Relaxed structures: ZrTiMo2Si4

A uniaxial stress strained ZrTiMo2Si4 along [001]. Positive strain is tensile. Indices refer to the conventional cell of the ordered crystal (Pmm2). On the hexagonal axes of the simpler crystal in which Ti and Zr aren't told apart, [001] is of the type <10-10>. The atoms and the rest of the lattice relaxed, so that the only stress is the imposed one.

ZrTiMo2Si4 (Pmm2), -2% uniaxial strain along [001], relaxed in r2SCAN (VASP):
{"group": "Pmm2", "cell": {"a": 3.046, "b": 7.938, "c": 5.173}, "sites": [["Mo", "1b", 0, 0.5, 0.968], ["Mo", "1d", 0.5, 0.5, 0.472], ["Si", "2g", 0, 0.2627, 0.6215], ["Si", "2h", 0.5, 0.2688, 0.1418], ["Ti", "1c", 0.5, 0, 0.4685], ["Zr", "1a", 0, 0, 0.9706]]}

ZrTiMo2Si4 (Pmm2), -2% uniaxial strain along [001], relaxed in PBE (Quantum ESPRESSO):
{"group": "Pmm2", "cell": {"a": 3.035, "b": 8.032, "c": 5.159}, "sites": [["Mo", "1b", 0, 0.5, 0.9676], ["Mo", "1d", 0.5, 0.5, 0.4714], ["Si", "2g", 0, 0.2622, 0.6225], ["Si", "2h", 0.5, 0.2678, 0.1415], ["Ti", "1c", 0.5, 0, 0.4687], ["Zr", "1a", 0, 0, 0.9703]]}

ZrTiMo2Si4 (Pmm2), -1% uniaxial strain along [001], relaxed in r2SCAN (VASP):
{"group": "Pmm2", "cell": {"a": 3.045, "b": 7.895, "c": 5.225}, "sites": [["Mo", "1b", 0, 0.5, 0.9673], ["Mo", "1d", 0.5, 0.5, 0.4712], ["Si", "2g", 0, 0.2629, 0.6224], ["Si", "2h", 0.5, 0.269, 0.1429], ["Ti", "1c", 0.5, 0, 0.4676], ["Zr", "1a", 0, 0, 0.9695]]}

ZrTiMo2Si4 (Pmm2), -1% uniaxial strain along [001], relaxed in PBE (Quantum ESPRESSO):
{"group": "Pmm2", "cell": {"a": 3.034, "b": 7.99, "c": 5.212}, "sites": [["Mo", "1b", 0, 0.5, 0.9669], ["Mo", "1d", 0.5, 0.5, 0.4706], ["Si", "2g", 0, 0.2624, 0.6232], ["Si", "2h", 0.5, 0.2679, 0.1427], ["Ti", "1c", 0.5, 0, 0.4677], ["Zr", "1a", 0, 0, 0.9691]]}

ZrTiMo2Si4 (Pmm2), +1% uniaxial strain along [001], relaxed in r2SCAN (VASP):
{"group": "Pmm2", "cell": {"a": 3.043, "b": 7.816, "c": 5.331}, "sites": [["Mo", "1b", 0, 0.5, 0.965], ["Mo", "1d", 0.5, 0.5, 0.4689], ["Si", "2g", 0, 0.2633, 0.6243], ["Si", "2h", 0.5, 0.2691, 0.1453], ["Ti", "1c", 0.5, 0, 0.4658], ["Zr", "1a", 0, 0, 0.9671]]}

ZrTiMo2Si4 (Pmm2), +1% uniaxial strain along [001], relaxed in PBE (Quantum ESPRESSO):
{"group": "Pmm2", "cell": {"a": 3.034, "b": 7.901, "c": 5.317}, "sites": [["Mo", "1b", 0, 0.5, 0.9651], ["Mo", "1d", 0.5, 0.5, 0.4688], ["Si", "2g", 0, 0.2626, 0.6247], ["Si", "2h", 0.5, 0.268, 0.1448], ["Ti", "1c", 0.5, 0, 0.466], ["Zr", "1a", 0, 0, 0.967]]}

ZrTiMo2Si4 (Pmm2), +2% uniaxial strain along [001], relaxed in r2SCAN (VASP):
{"group": "Pmm2", "cell": {"a": 3.039, "b": 7.779, "c": 5.384}, "sites": [["Mo", "1b", 0, 0.5, 0.9637], ["Mo", "1d", 0.5, 0.5, 0.4675], ["Si", "2g", 0, 0.2635, 0.6254], ["Si", "2h", 0.5, 0.2692, 0.1466], ["Ti", "1c", 0.5, 0, 0.4649], ["Zr", "1a", 0, 0, 0.9659]]}

ZrTiMo2Si4 (Pmm2), +2% uniaxial strain along [001], relaxed in PBE (Quantum ESPRESSO):
{"group": "Pmm2", "cell": {"a": 3.035, "b": 7.857, "c": 5.37}, "sites": [["Mo", "1b", 0, 0.5, 0.964], ["Mo", "1d", 0.5, 0.5, 0.4677], ["Si", "2g", 0, 0.2627, 0.6256], ["Si", "2h", 0.5, 0.2681, 0.1459], ["Ti", "1c", 0.5, 0, 0.4651], ["Zr", "1a", 0, 0, 0.966]]}

ZrTiMo2Si4 (Pmm2), +2% uniaxial strain along [001], other dimensions held, relaxed in r2SCAN (VASP):
{"group": "Pmm2", "cell": {"a": 3.044, "b": 7.855, "c": 5.384}, "sites": [["Mo", "1b", 0, 0.5, 0.964], ["Mo", "1d", 0.5, 0.5, 0.4675], ["Si", "2g", 0, 0.2641, 0.6253], ["Si", "2h", 0.5, 0.2695, 0.1462], ["Ti", "1c", 0.5, 0, 0.4653], ["Zr", "1a", 0, 0, 0.966]]}

ZrTiMo2Si4 (Pmm2), +2% uniaxial strain along [001], other dimensions held, relaxed in PBE (Quantum ESPRESSO):
{"group": "Pmm2", "cell": {"a": 3.033, "b": 7.948, "c": 5.37}, "sites": [["Mo", "1b", 0, 0.5, 0.9643], ["Mo", "1d", 0.5, 0.5, 0.4676], ["Si", "2g", 0, 0.2633, 0.6257], ["Si", "2h", 0.5, 0.2684, 0.1457], ["Ti", "1c", 0.5, 0, 0.4654], ["Zr", "1a", 0, 0, 0.966]]}
